Relaxed structures: PtNi5

A uniaxial stress strained PtNi5 along [001]. Positive strain is tensile. The atoms and the rest of the lattice relaxed, so that the only stress is the imposed one.

PtNi5 (Cmmm), -2% uniaxial strain along [001], spin-polarized, relaxed in PBE (VASP):
{"group": "Cmmm", "cell": {"a": 3.643, "b": 10.877, "c": 3.545}, "sites": [["Ni", "2a", 0, 0, 0], ["Ni", "4i", 0, 0.3285, 0], ["Ni", "4j", 0, 0.1703, 0.5], ["Pt", "2c", 0, 0.5, 0.5]]}

PtNi5 (Cmmm), -1% uniaxial strain along [001], spin-polarized, relaxed in PBE (VASP):
{"group": "Cmmm", "cell": {"a": 3.629, "b": 10.831, "c": 3.582}, "sites": [["Ni", "2a", 0, 0, 0], ["Ni", "4i", 0, 0.3288, 0], ["Ni", "4j", 0, 0.1706, 0.5], ["Pt", "2c", 0, 0.5, 0.5]]}

PtNi5 (Cmmm), +1% uniaxial strain along [001], spin-polarized, relaxed in PBE (VASP):
{"group": "Cmmm", "cell": {"a": 3.606, "b": 10.743, "c": 3.654}, "sites": [["Ni", "2a", 0, 0, 0], ["Ni", "4i", 0, 0.3293, 0], ["Ni", "4j", 0, 0.1712, 0.5], ["Pt", "2c", 0, 0.5, 0.5]]}

PtNi5 (Cmmm), +2% uniaxial strain along [001], spin-polarized, relaxed in PBE (VASP):
{"group": "Cmmm", "cell": {"a": 3.595, "b": 10.703, "c": 3.69}, "sites": [["Ni", "2a", 0, 0, 0], ["Ni", "4i", 0, 0.3295, 0], ["Ni", "4j", 0, 0.1715, 0.5], ["Pt", "2c", 0, 0.5, 0.5]]}

PtNi5 (Cmmm), +2% uniaxial strain along [001], other dimensions held, spin-polarized, relaxed in PBE (VASP):
{"group": "Cmmm", "cell": {"a": 3.617, "b": 10.786, "c": 3.69}, "sites": [["Ni", "2a", 0, 0, 0], ["Ni", "4i", 0, 0.3295, 0], ["Ni", "4j", 0, 0.1712, 0.5], ["Pt", "2c", 0, 0.5, 0.5]]}
